MgCd3S3Se (Cm)

The starting structure is that of CdS (F-43m), with 1/4 of the Cd replaced by Mg and 1/4 of the S replaced by Se in one ordered arrangement.

Method
Our DFT code relaxed the cell in HSE06, with our DFT code's soft PAW datasets, plane waves to 420 eV, Gaussian smearing of 0.02 eV. A copy was also relaxed with r2SCAN (our DFT code) and the machine-learned potential PET-OMAD-S.

Computing times, on virtual CPUs of a shared AMD EPYC server
Method | k-points | One run
HSE06 (our DFT code) | 6×6×3 | 79 s on 4 CPUs
HSE06 (VASP) | 4×4×2 | not given
r2SCAN (our DFT code) | 6×6×3 | 94 s on 1 CPU
r2SCAN+rVV10 (our DFT code) | 6×6×3 | 48 s on 2 CPUs
MS1 (VASP) | 6×6×3 | not given
PET-OMAD-S | n/a | under 1 s on 1 CPU
One run is the wall time to compute the 8-atom cell from scratch, at fixed geometry with those k-points, plus any analysis of its bands, orbitals and charges, which differs between methods. Semilocal runs correct the energies, forces and stresses of HSE06 (VASP) for a coarse k-mesh, and a single run's time leaves them out.

The formation energy's elemental references include the S8 molecule.

Structure
data_MgCd3S3Se
_symmetry_space_group_name_H-M 'Cm'
_symmetry_Int_Tables_number 8
_cell_length_a 13.85
_cell_length_b 4.17
_cell_length_c 7.207
_cell_angle_alpha 90
_cell_angle_beta 100.07
_cell_angle_gamma 90
loop_
_atom_site_label
_atom_site_fract_x
_atom_site_fract_y
_atom_site_fract_z
Mg1 0.2417 0 0.7465
S1 0.6902 0 0.5688
S2 0.1902 0 0.0582
S3 0.9389 0 0.314
Se1 0.4304 0 0.8092
Cd1 0.0036 0 0.0066
Cd2 0.7517 0 0.2511
Cd3 0.5033 0 0.4956

Properties
Property | HSE06 | r2SCAN | PET-OMAD-S
Band gap (eV) | 2.21 | 1.73 | n/a
Formation energy (eV/atom) | −0.960 | −1.003 | −0.798
Volume per atom (Å³) | 25.61 | 25.52 | 24.99
Bulk modulus (GPa) | n/a | n/a | 57

In HSE06 the gap is direct; the valence edge is mainly Se p and S p; the conduction edge is mainly Cd s and S s. Local-orbital PBEsol in the program CP2K disagrees on the band gap, giving 1.05 eV.

Stability
At 0 K, PBEsol in our DFT code finds no imaginary vibration at the zone centre.